Trigonal CdZn4S3Te2 from first principles

The starting structure is that of ZnS (R3m), with 2/5 of the S replaced by Te and 1/5 of the Zn replaced by Cd in one ordered arrangement.

How was it computed?
The geometry is from PBE (VASP, 450 eV cutoff) under symmetry constraints. Single-point runs followed with the hybrid HSE06 (VASP).

Computing times, on virtual CPUs of a shared server
Method | k-points | One run
PBE (VASP) | 7×7×7 | 6.6 min on 1 CPU
HSE06 (VASP) | 4×4×4 | 15 min on 16 CPUs
One run is the wall time to compute the 10-atom cell from scratch, at fixed geometry with those k-points, plus any analysis of its bands, orbitals and charges, which differs between methods.

Spin-orbit coupling is left out of the properties listed below, though the crystal holds Te. The formation energy's elemental references include the S8 molecule.

What does the calculation predict?
Property | Method and value
Band gap (eV) | PBE gives 0.33, HSE06 gives 1.25
Formation energy (eV/atom) | PBE gives −0.580
Volume per atom (Å³) | PBE gives 24.98
Bulk modulus (GPa) | PBE gives 52

In PBE the gap is direct; the valence edge is mainly Te p; the conduction edge is mainly Zn s and S s. The force field Stillinger-Weber disagrees on the bulk modulus, giving 91 GPa. The machine-learned potential PET-MAD-S 1.6 disagrees on the formation energy, giving −0.758 eV/atom.

What is known of its stability?
At 0 K, PBE finds no imaginary vibration at the zone centre, though local-orbital PBE+D3(BJ) in the program CP2K finds it unstable, with imaginary vibration at the zone centre (down to 86i cm⁻¹).

Where are the atoms?
{"space_group": "R3m (No. 160, hexagonal axes)", "abc_angstrom": [4.131, 4.131, 50.708], "angles": [90, 90, 120], "sites": [["S", "3a", 0, 0, 0.086], ["S", "3a", 0, 0, 0.4789], ["S", "3a", 0, 0, 0.9536], ["Zn", "3a", 0, 0, 0.7394], ["Zn", "3a", 0, 0, 0.1324], ["Zn", "3a", 0, 0, 0.5252], ["Zn", "3a", 0, 0, 0.9996], ["Cd", "3a", 0, 0, 0.2687], ["Te", "3a", 0, 0, 0.6868], ["Te", "3a", 0, 0, 0.2128]]}